AsGa3N4 (R3m)

AsGa3N4 was derived from InGa3N4 (R3m; itself made from GaN by substitution) by replacing In by As.

We optimised the atoms and lattice with plane-wave r2SCAN in our DFT code, keeping the symmetry. For comparison we relaxed it with the machine-learned potential PET-OMat-S and the hybrid HSE06 (our DFT code).

Computing times, on virtual CPUs of a shared AMD EPYC server
Method | k-points | One run
r2SCAN (our DFT code) | 12×12×12 | 2 min on 1 CPU
MS0 (VASP) | 12×12×12 | not given
r2SCAN+D3(BJ)-ATM (our DFT code) | 12×12×12 | 84 s on 1 CPU
HSE06 (our DFT code) | 11×11×11 | 52 s on 16 CPUs
PET-OMat-S | n/a | under 1 s on 1 CPU
One run is the wall time to compute the 8-atom cell from scratch, at fixed geometry with those k-points, plus any analysis of its bands, orbitals and charges, which differs between methods.

A machine-learned potential finds that this structure, once disturbed, distorts and gains at least 75 meV per atom. The density of states is a broadened average over interpolated bands, and can be 20% or more from the value at the Fermi level itself.

data_AsGa3N4
_symmetry_space_group_name_H-M 'R3m'
_symmetry_Int_Tables_number 160
_cell_length_a 3.193
_cell_length_b 3.193
_cell_length_c 34.013
_cell_angle_alpha 90
_cell_angle_beta 90
_cell_angle_gamma 120
loop_
_atom_site_label
_atom_site_fract_x
_atom_site_fract_y
_atom_site_fract_z
N1 0 0 0.3254
N2 0 0 0.5522
N3 0 0 0.8098
N4 0 0 0.067
Ga1 0 0 0.0067
Ga2 0 0 0.4926
Ga3 0 0 0.7498
As1 0 0 0.2465

Property | Method and value
Formation energy (eV/atom) | r2SCAN gives −0.119, PET-OMat-S gives −0.081, HSE06 gives −0.005
Volume per atom (Å³) | r2SCAN gives 12.51, PET-OMat-S gives 12.84, HSE06 gives 12.43
Density of states at E_F (states/eV per atom) | r2SCAN gives 0.48
Highest phonon at Γ (cm⁻¹) | r2SCAN gives 615, PET-OMat-S gives 600, HSE06 gives 639

It has no band gap in r2SCAN, and the states at the Fermi level are mainly N p.

At 0 K, r2SCAN finds it unstable, with imaginary vibration at the zone centre (down to 61i cm⁻¹).